Relaxed structures: MgZnO2

In MgZnO2, one Zn atom in 8 was replaced by Al or Ag. All runs used one cell of 32 atoms, in which the atoms and the lattice relaxed.

MgZnO2 (Pmn21), relaxed in PBEsol:
{"group": "Pmn2_1", "cell": {"a": 3.265, "b": 5.468, "c": 5.532}, "sites": [["Mg", "2a", 0, 0.4284, 0.3193], ["O", "2a", 0, 0.0628, 0.3184], ["O", "2a", 0, 0.4396, 0.678], ["Zn", "2a", 0, 0.0739, 0.6843]]}

Al substituting for Zn in MgZnO2 (Pmn21), 1 in 8, relaxed in PBEsol:
32
Lattice="0 5.4526 5.5268 0 -5.4889 5.5627 6.5184 -5.4707 0.018" pbc="T T T"
Zn 1.63 -0.412 1.023
O 6.514 -5.113 1.795
Mg 3.26 -3.141 1.768
Zn 3.255 -5.098 3.817
Zn 6.512 -5.072 3.812
O 0.002 -3.102 3.753
O 3.257 -3.102 3.753
Zn 3.266 0.399 3.794
O 0.01 2.393 3.755
Mg 1.63 -2.372 4.521
Mg 4.889 -2.372 4.548
O 4.886 -0.373 4.534
Mg 1.63 3.113 4.549
Mg 4.889 -7.842 4.566
O 1.63 -5.837 4.563
O 4.892 -5.843 4.552
O 1.63 -0.33 4.71
O 4.881 -2.432 6.538
Al 1.63 -0.432 6.525
O 1.63 3.037 6.528
O 4.896 -7.903 6.556
Zn 4.886 -5.892 6.576
O 1.63 -2.245 6.583
Zn 4.891 -0.421 6.558
O 0.145 0.269 7.232
O 3.114 0.269 7.232
O 3.263 -5.131 7.339
Mg 0.001 -3.133 7.343
Mg 3.258 -3.133 7.343
Mg -0.001 2.311 7.295
O 3.249 -3.096 9.318
Zn 0.004 0.354 9.344

Ag substituting for Zn in MgZnO2 (Pmn21), 1 in 8, spin-polarized, relaxed in PBEsol:
32
Lattice="0 5.5673 5.6237 0 -5.4932 5.5501 6.5146 -5.5302 -0.0368" pbc="T T T"
Zn 1.629 -0.383 1.017
O 6.497 -5.207 1.75
Mg 3.262 -3.082 1.781
O 6.495 -8.58 3.728
Zn 6.511 -5.102 3.776
Zn 3.271 -5.045 3.829
O 3.277 -3.05 3.765
Zn 3.261 0.428 3.812
O 0.001 2.443 3.789
O 1.629 -0.395 4.393
Mg 4.874 -7.852 4.525
O 1.629 -5.832 4.533
Mg 1.629 -2.365 4.54
O 4.889 -5.842 4.558
Mg 4.898 -2.322 4.561
O 4.883 -0.311 4.595
O 4.899 -7.894 6.517
O 1.629 -2.643 6.475
Zn 4.9 -5.906 6.571
O 4.873 -2.364 6.554
Zn 4.872 -0.376 6.608
O 1.629 3.172 6.582
Ag 1.629 -0.435 6.702
Mg 6.497 -8.699 7.305
O 3.275 -5.17 7.337
Mg 3.275 -3.168 7.342
O 6.378 -5.025 7.423
Mg 6.51 -3.045 7.367
O 3.394 0.506 7.46
O 3.256 -3.05 9.339
Zn 6.501 -5.008 9.416
Mg 1.629 -2.287 10.134
